Relaxed structures: Y6Al2O

The amount of Ge in Y6Al2O was varied, by putting it in place of one Al atom in cells of 36 and 18 atoms. In each cell the atoms and the lattice relaxed.

Y6Al2O (Fm-3m), relaxed in HSE06:
{"group": "Fm-3m", "cell": {"a": 9.566}, "sites": [["Al", "8c", 0.25, 0.25, 0.25], ["O", "4a", 0, 0, 0], ["Y", "24e", 0, 0, 0.2462]]}

Ge substituting for Al in Y6Al2O (Fm-3m), 12.5% Ge, relaxed in r2SCAN:
{"group": "P-43m", "cell": {"a": 9.548}, "sites": [["Al", "1a", 0, 0, 0], ["Al", "3c", 0, 0.5, 0.5], ["Al", "3d", 0, 0, 0.5], ["Ge", "1b", 0.5, 0.5, 0.5], ["O", "4e", 0.2501, 0.2501, 0.7499], ["Y", "12i", 0.0031, 0.2507, 0.7493], ["Y", "12i", 0.2508, 0.2508, 0.5024]]}

Ge substituting for Al in Y6Al2O (Fm-3m), 12.5% Ge, relaxed in PBEsol:
{"group": "P-43m", "cell": {"a": 9.437}, "sites": [["Al", "1a", 0, 0, 0], ["Al", "3c", 0, 0.5, 0.5], ["Al", "3d", 0, 0, 0.5], ["Ge", "1b", 0.5, 0.5, 0.5], ["O", "4e", 0.2501, 0.2501, 0.7499], ["Y", "12i", 0.0031, 0.2506, 0.7494], ["Y", "12i", 0.2513, 0.2513, 0.5024]]}

Ge substituting for Al in Y6Al2O (Fm-3m), 12.5% Ge, relaxed in HSE06:
{"group": "P-43m", "cell": {"a": 9.548}, "sites": [["Al", "1a", 0, 0, 0], ["Al", "3c", 0, 0.5, 0.5], ["Al", "3d", 0, 0, 0.5], ["Ge", "1b", 0.5, 0.5, 0.5], ["O", "4e", 0.2496, 0.2496, 0.7504], ["Y", "12i", 0.0038, 0.2508, 0.7492], ["Y", "12i", 0.2511, 0.2511, 0.5032]]}

Ge substituting for Al in Y6Al2O (Fm-3m), 25% Ge, relaxed in r2SCAN:
{"group": "P-4m2", "cell": {"a": 6.741, "c": 9.527}, "sites": [["Al", "1a", 0, 0, 0], ["Al", "1b", 0.5, 0.5, 0], ["Al", "1c", 0.5, 0.5, 0.5], ["Ge", "1d", 0, 0, 0.5], ["O", "2g", 0, 0.5, 0.2495], ["Y", "2g", 0, 0.5, 0.0029], ["Y", "2g", 0, 0.5, 0.498], ["Y", "8l", 0.2471, 0.2523, 0.2518]]}

Ge substituting for Al in Y6Al2O (Fm-3m), 25% Ge, relaxed in PBEsol:
{"group": "P-4m2", "cell": {"a": 6.663, "c": 9.415}, "sites": [["Al", "1a", 0, 0, 0], ["Al", "1b", 0.5, 0.5, 0], ["Al", "1c", 0.5, 0.5, 0.5], ["Ge", "1d", 0, 0, 0.5], ["O", "2g", 0, 0.5, 0.2496], ["Y", "2g", 0, 0.5, 0.0028], ["Y", "2g", 0, 0.5, 0.4981], ["Y", "8l", 0.2466, 0.2518, 0.2521]]}

Ge substituting for Al in Y6Al2O (Fm-3m), 25% Ge, relaxed in HSE06:
{"group": "P-4m2", "cell": {"a": 6.742, "c": 9.525}, "sites": [["Al", "1a", 0, 0, 0], ["Al", "1b", 0.5, 0.5, 0], ["Al", "1c", 0.5, 0.5, 0.5], ["Ge", "1d", 0, 0, 0.5], ["O", "2g", 0, 0.5, 0.2482], ["Y", "2g", 0, 0.5, 0.0034], ["Y", "2g", 0, 0.5, 0.497], ["Y", "8l", 0.2463, 0.2529, 0.2524]]}
